Relaxed structures: Sr2CuSi2O7

The amount of N in Sr2CuSi2O7 was varied, by putting it in place of one O atom (site 1 of 3) in cells of 48 and 24 atoms. In each cell the atoms and the lattice relaxed.

N substituting for O (site 1 of 3) in Sr2CuSi2O7 (P-421m), 3.57% N, spin-polarized, relaxed in HSE06:
{"group": "Imm2", "cell": {"a": 11.486, "b": 11.514, "c": 10.201}, "sites": [["Cu", "8e", 0.2491, 0.2496, 0.2516], ["N", "2a", 0, 0, 0.6709], ["O", "2a", 0, 0, 0.1737], ["O", "2b", 0, 0.5, 0.3251], ["O", "2b", 0, 0.5, 0.8257], ["O", "4c", 0.1353, 0.5, 0.6117], ["O", "4c", 0.1365, 0.5, 0.1121], ["O", "4d", 0, 0.1366, 0.3863], ["O", "4d", 0, 0.1403, 0.8909], ["O", "8e", 0.113, 0.194, 0.1599], ["O", "8e", 0.1132, 0.1964, 0.6632], ["O", "8e", 0.1938, 0.3873, 0.3395], ["O", "8e", 0.1945, 0.3877, 0.8386], ["Si", "4c", 0.1362, 0.5, 0.7685], ["Si", "4c", 0.1366, 0.5, 0.2689], ["Si", "4d", 0, 0.1365, 0.2295], ["Si", "4d", 0, 0.1394, 0.7336], ["Sr", "4c", 0.1656, 0, 0.4907], ["Sr", "4c", 0.1664, 0, 0.9949], ["Sr", "4d", 0, 0.3338, 0.5038], ["Sr", "4d", 0, 0.3345, 0.0059]]}

N substituting for O (site 1 of 3) in Sr2CuSi2O7 (P-421m), 3.57% N, spin-polarized, relaxed in PBEsol:
{"group": "Imm2", "cell": {"a": 11.368, "b": 11.51, "c": 10.102}, "sites": [["Cu", "8e", 0.2496, 0.251, 0.7538], ["N", "2a", 0, 0, 0.6711], ["O", "2a", 0, 0, 0.1736], ["O", "2b", 0, 0.5, 0.3269], ["O", "2b", 0, 0.5, 0.8255], ["O", "4c", 0.1352, 0.5, 0.1078], ["O", "4c", 0.137, 0.5, 0.608], ["O", "4d", 0, 0.1373, 0.3898], ["O", "4d", 0, 0.1406, 0.8935], ["O", "8e", 0.1129, 0.2032, 0.6622], ["O", "8e", 0.114, 0.1959, 0.1582], ["O", "8e", 0.1963, 0.3871, 0.3389], ["O", "8e", 0.197, 0.3877, 0.8407], ["Si", "4c", 0.1374, 0.5, 0.2666], ["Si", "4c", 0.1382, 0.5, 0.767], ["Si", "4d", 0, 0.1358, 0.7327], ["Si", "4d", 0, 0.1373, 0.2309], ["Sr", "4c", 0.1624, 0, 0.4977], ["Sr", "4c", 0.163, 0, 0.9912], ["Sr", "4d", 0, 0.3346, 0.0032], ["Sr", "4d", 0, 0.3348, 0.5053]]}

N substituting for O (site 1 of 3) in Sr2CuSi2O7 (P-421m), 3.57% N, spin-polarized, relaxed in r2SCAN:
{"group": "Imm2", "cell": {"a": 11.478, "b": 11.509, "c": 10.14}, "sites": [["Cu", "8e", 0.2495, 0.2496, 0.2508], ["N", "2a", 0, 0, 0.6717], ["O", "2a", 0, 0, 0.1747], ["O", "2b", 0, 0.5, 0.3245], ["O", "2b", 0, 0.5, 0.8247], ["O", "4c", 0.1354, 0.5, 0.6096], ["O", "4c", 0.136, 0.5, 0.1099], ["O", "4d", 0, 0.1366, 0.3886], ["O", "4d", 0, 0.1397, 0.8931], ["O", "8e", 0.1131, 0.1975, 0.6642], ["O", "8e", 0.1132, 0.1941, 0.1604], ["O", "8e", 0.1938, 0.387, 0.3388], ["O", "8e", 0.1946, 0.3875, 0.8384], ["Si", "4c", 0.1365, 0.5, 0.7674], ["Si", "4c", 0.1366, 0.5, 0.2677], ["Si", "4d", 0, 0.1366, 0.2308], ["Si", "4d", 0, 0.1374, 0.7345], ["Sr", "4c", 0.1647, 0, 0.493], ["Sr", "4c", 0.1653, 0, 0.9944], ["Sr", "4d", 0, 0.3343, 0.5034], ["Sr", "4d", 0, 0.3349, 0.0047]]}

N substituting for O (site 1 of 3) in Sr2CuSi2O7 (P-421m), 7.14% N, spin-polarized, relaxed in HSE06:
{"group": "Cmm2", "cell": {"a": 11.483, "b": 11.544, "c": 5.122}, "sites": [["Cu", "4c", 0.25, 0.25, 0.0068], ["N", "2a", 0, 0, 0.8424], ["O", "2b", 0, 0.5, 0.1488], ["O", "4d", 0.1364, 0.5, 0.7235], ["O", "4e", 0, 0.1417, 0.2783], ["O", "8f", 0.1134, 0.1963, 0.8252], ["O", "8f", 0.1944, 0.3879, 0.1769], ["Si", "4d", 0.1366, 0.5, 0.0359], ["Si", "4e", 0, 0.1397, 0.965], ["Sr", "4d", 0.1654, 0, 0.4806], ["Sr", "4e", 0, 0.3349, 0.5102]]}

N substituting for O (site 1 of 3) in Sr2CuSi2O7 (P-421m), 7.14% N, spin-polarized, relaxed in PBEsol:
{"group": "Cmm2", "cell": {"a": 11.367, "b": 11.503, "c": 5.07}, "sites": [["Cu", "4c", 0.25, 0.25, 0.0058], ["N", "2a", 0, 0, 0.8417], ["O", "2b", 0, 0.5, 0.1502], ["O", "4d", 0.1371, 0.5, 0.7161], ["O", "4e", 0, 0.1424, 0.2846], ["O", "8f", 0.1134, 0.2021, 0.8236], ["O", "8f", 0.1968, 0.3872, 0.1793], ["Si", "4d", 0.1381, 0.5, 0.0327], ["Si", "4e", 0, 0.1367, 0.9653], ["Sr", "4d", 0.161, 0, 0.4856], ["Sr", "4e", 0, 0.3356, 0.5082]]}

N substituting for O (site 1 of 3) in Sr2CuSi2O7 (P-421m), 7.14% N, spin-polarized, relaxed in r2SCAN:
{"group": "Cmm2", "cell": {"a": 11.461, "b": 11.532, "c": 5.092}, "sites": [["Cu", "4c", 0.25, 0.25, 0.0044], ["N", "2a", 0, 0, 0.8447], ["O", "2b", 0, 0.5, 0.147], ["O", "4d", 0.1364, 0.5, 0.7192], ["O", "4e", 0, 0.1417, 0.2828], ["O", "8f", 0.1134, 0.1976, 0.827], ["O", "8f", 0.1946, 0.3875, 0.176], ["Si", "4d", 0.1369, 0.5, 0.0335], ["Si", "4e", 0, 0.1379, 0.967], ["Sr", "4d", 0.1636, 0, 0.4831], ["Sr", "4e", 0, 0.3354, 0.5081]]}
